Relaxed structures: ZrTa2Nb3

One point defect at a time was put into ZrTa2Nb3: Zr vacancy; N interstitial. The perfect cell has 24 atoms. Its lattice was held, and the atoms relaxed.

ZrTa2Nb3 (P4/mmm), relaxed in PBEsol:
{"group": "P4/mmm", "cell": {"a": 3.303, "c": 10.048}, "sites": [["Nb", "1d", 0.5, 0.5, 0.5], ["Nb", "2h", 0.5, 0.5, 0.182], ["Ta", "2g", 0, 0, 0.3361], ["Zr", "1a", 0, 0, 0]]}

A neutral Zr vacancy in ZrTa2Nb3 (P4/mmm), 24-atom cell, relaxed in r2SCAN:
{"group": "I4/mmm", "cell": {"a": 6.67, "c": 20.306}, "sites": [["Nb", "8f", 0.25, 0.25, 0.25], ["Nb", "16m", 0.2471, 0.2471, 0.0908], ["Ta", "4e", 0, 0, 0.1716], ["Ta", "4e", 0, 0, 0.3327], ["Ta", "8g", 0, 0.5, 0.1657], ["Zr", "2b", 0, 0, 0.5], ["Zr", "4c", 0, 0.5, 0]]}

A neutral Zr vacancy in ZrTa2Nb3 (P4/mmm), 24-atom cell, relaxed in PBEsol:
{"group": "I4/mmm", "cell": {"a": 6.607, "c": 20.096}, "sites": [["Nb", "8f", 0.25, 0.25, 0.25], ["Nb", "16m", 0.2474, 0.2474, 0.0894], ["Ta", "4e", 0, 0, 0.1704], ["Ta", "4e", 0, 0, 0.3328], ["Ta", "8g", 0, 0.5, 0.166], ["Zr", "2b", 0, 0, 0.5], ["Zr", "4c", 0, 0.5, 0]]}

A neutral N interstitial in ZrTa2Nb3 (P4/mmm), 24-atom cell, relaxed in r2SCAN:
{"group": "I4/mmm", "cell": {"a": 6.67, "c": 20.306}, "sites": [["N", "2b", 0, 0, 0.5], ["Nb", "4d", 0, 0.5, 0.25], ["Nb", "4e", 0, 0, 0.089], ["Nb", "4e", 0, 0, 0.2489], ["Nb", "4e", 0, 0, 0.3983], ["Nb", "8g", 0, 0.5, 0.0928], ["Ta", "16m", 0.245, 0.245, 0.1695], ["Zr", "8h", 0.2425, 0.2425, 0.5]]}

A neutral N interstitial in ZrTa2Nb3 (P4/mmm), 24-atom cell, relaxed in PBEsol:
{"group": "I4/mmm", "cell": {"a": 6.607, "c": 20.096}, "sites": [["N", "2b", 0, 0, 0.5], ["Nb", "4d", 0, 0.5, 0.25], ["Nb", "4e", 0, 0, 0.0884], ["Nb", "4e", 0, 0, 0.2485], ["Nb", "4e", 0, 0, 0.3982], ["Nb", "8g", 0, 0.5, 0.0916], ["Ta", "16m", 0.2447, 0.2447, 0.1693], ["Zr", "8h", 0.2426, 0.2426, 0.5]]}
